Relaxed structures: Hf4PdPtNi2Si4

In Hf4PdPtNi2Si4, every Hf atom was replaced by Ti or Zr. Each began in the structure of Hf4PdPtNi2Si4, and the atoms and the lattice relaxed within its symmetry.

Ti4PdPtNi2Si4 (Pm), relaxed in HSE06:
{"group": "Pm", "cell": {"a": 6.961, "b": 4.02, "c": 6.977, "beta": 109.43}, "sites": [["Ni", "1a", 0.1244, 0, 0.3747], ["Ni", "1b", 0.6255, 0.5, 0.3752], ["Pd", "1b", 0.1244, 0.5, 0.8748], ["Pt", "1a", 0.6257, 0, 0.8754], ["Si", "1a", 0.2455, 0, 0.7364], ["Si", "1a", 0.7538, 0, 0.2595], ["Si", "1b", 0.2529, 0.5, 0.2604], ["Si", "1b", 0.7456, 0.5, 0.7369], ["Ti", "1a", 0.0066, 0, 0.0133], ["Ti", "1a", 0.4963, 0, 0.4884], ["Ti", "1b", 0.5026, 0.5, 0.0144], ["Ti", "1b", 0.9967, 0.5, 0.4905]]}

Ti4PdPtNi2Si4 (Pm), relaxed in PBEsol:
{"group": "Pm", "cell": {"a": 6.948, "b": 4.012, "c": 6.967, "beta": 109.41}, "sites": [["Ni", "1a", 0.1245, 0, 0.3746], ["Ni", "1b", 0.6254, 0.5, 0.3751], ["Pd", "1b", 0.1245, 0.5, 0.8749], ["Pt", "1a", 0.6257, 0, 0.8755], ["Si", "1a", 0.2451, 0, 0.7361], ["Si", "1a", 0.7539, 0, 0.26], ["Si", "1b", 0.2529, 0.5, 0.2606], ["Si", "1b", 0.7456, 0.5, 0.7363], ["Ti", "1a", 0.0068, 0, 0.0137], ["Ti", "1a", 0.4962, 0, 0.4882], ["Ti", "1b", 0.5027, 0.5, 0.0148], ["Ti", "1b", 0.9966, 0.5, 0.4903]]}

Ti4PdPtNi2Si4 (Pm), relaxed in r2SCAN:
{"group": "Pm", "cell": {"a": 6.981, "b": 4.031, "c": 7.0, "beta": 109.41}, "sites": [["Ni", "1a", 0.1245, 0, 0.3745], ["Ni", "1b", 0.6254, 0.5, 0.375], ["Pd", "1b", 0.1245, 0.5, 0.875], ["Pt", "1a", 0.6257, 0, 0.8756], ["Si", "1a", 0.2454, 0, 0.7359], ["Si", "1a", 0.7538, 0, 0.2597], ["Si", "1b", 0.2529, 0.5, 0.2607], ["Si", "1b", 0.7452, 0.5, 0.7363], ["Ti", "1a", 0.0068, 0, 0.0136], ["Ti", "1a", 0.4963, 0, 0.4883], ["Ti", "1b", 0.5027, 0.5, 0.0147], ["Ti", "1b", 0.9966, 0.5, 0.4906]]}

Zr4PdPtNi2Si4 (Pm), relaxed in PBEsol:
{"group": "Pm", "cell": {"a": 7.239, "b": 4.18, "c": 7.245, "beta": 109.45}, "sites": [["Ni", "1a", 0.1249, 0, 0.3763], ["Ni", "1b", 0.6263, 0.5, 0.3771], ["Pd", "1b", 0.1236, 0.5, 0.873], ["Pt", "1a", 0.6255, 0, 0.8742], ["Si", "1a", 0.2469, 0, 0.7392], ["Si", "1a", 0.7534, 0, 0.2572], ["Si", "1b", 0.2519, 0.5, 0.2587], ["Si", "1b", 0.7461, 0.5, 0.7401], ["Zr", "1a", 0.0069, 0, 0.0123], ["Zr", "1a", 0.4963, 0, 0.4879], ["Zr", "1b", 0.5017, 0.5, 0.0137], ["Zr", "1b", 0.9965, 0.5, 0.4904]]}

Zr4PdPtNi2Si4 (Pm), relaxed in r2SCAN:
{"group": "Pm", "cell": {"a": 7.284, "b": 4.205, "c": 7.289, "beta": 109.45}, "sites": [["Ni", "1a", 0.1248, 0, 0.3762], ["Ni", "1b", 0.6263, 0.5, 0.377], ["Pd", "1b", 0.1237, 0.5, 0.8732], ["Pt", "1a", 0.6256, 0, 0.8744], ["Si", "1a", 0.2472, 0, 0.739], ["Si", "1a", 0.7533, 0, 0.257], ["Si", "1b", 0.2519, 0.5, 0.2588], ["Si", "1b", 0.7458, 0.5, 0.7401], ["Zr", "1a", 0.0069, 0, 0.012], ["Zr", "1a", 0.4964, 0, 0.4881], ["Zr", "1b", 0.5017, 0.5, 0.0135], ["Zr", "1b", 0.9966, 0.5, 0.4908]]}

Ti4PdPtNi2Si4 (Pm), held on the lattice of Hf4PdPtNi2Si4, relaxed in HSE06:
{"group": "Pm", "cell": {"a": 7.237, "b": 4.179, "c": 7.24, "beta": 109.46}, "sites": [["Ni", "1a", 0.1244, 0, 0.3747], ["Ni", "1b", 0.6257, 0.5, 0.3754], ["Pd", "1b", 0.1244, 0.5, 0.8749], ["Pt", "1a", 0.6258, 0, 0.8755], ["Si", "1a", 0.2464, 0, 0.7379], ["Si", "1a", 0.753, 0, 0.2584], ["Si", "1b", 0.2529, 0.5, 0.2594], ["Si", "1b", 0.7456, 0.5, 0.7385], ["Ti", "1a", 0.0045, 0, 0.0114], ["Ti", "1a", 0.4968, 0, 0.4909], ["Ti", "1b", 0.5031, 0.5, 0.0116], ["Ti", "1b", 0.9974, 0.5, 0.4915]]}

Ti4PdPtNi2Si4 (Pm), held on the lattice of Hf4PdPtNi2Si4, relaxed in PBEsol:
{"group": "Pm", "cell": {"a": 7.203, "b": 4.159, "c": 7.21, "beta": 109.45}, "sites": [["Ni", "1a", 0.1245, 0, 0.3746], ["Ni", "1b", 0.6254, 0.5, 0.3751], ["Pd", "1b", 0.1246, 0.5, 0.8751], ["Pt", "1a", 0.6257, 0, 0.8756], ["Si", "1a", 0.246, 0, 0.7375], ["Si", "1a", 0.7532, 0, 0.2589], ["Si", "1b", 0.2529, 0.5, 0.2595], ["Si", "1b", 0.7458, 0.5, 0.7378], ["Ti", "1a", 0.0049, 0, 0.012], ["Ti", "1a", 0.4967, 0, 0.4904], ["Ti", "1b", 0.5032, 0.5, 0.0123], ["Ti", "1b", 0.9971, 0.5, 0.4911]]}

Ti4PdPtNi2Si4 (Pm), held on the lattice of Hf4PdPtNi2Si4, relaxed in r2SCAN:
{"group": "Pm", "cell": {"a": 7.237, "b": 4.179, "c": 7.244, "beta": 109.45}, "sites": [["Ni", "1a", 0.1245, 0, 0.3746], ["Ni", "1b", 0.6254, 0.5, 0.3751], ["Pd", "1b", 0.1246, 0.5, 0.8752], ["Pt", "1a", 0.6258, 0, 0.8757], ["Si", "1a", 0.2462, 0, 0.7371], ["Si", "1a", 0.7531, 0, 0.2587], ["Si", "1b", 0.253, 0.5, 0.2597], ["Si", "1b", 0.7453, 0.5, 0.7377], ["Ti", "1a", 0.0049, 0, 0.0119], ["Ti", "1a", 0.4968, 0, 0.4906], ["Ti", "1b", 0.5032, 0.5, 0.0122], ["Ti", "1b", 0.9972, 0.5, 0.4915]]}
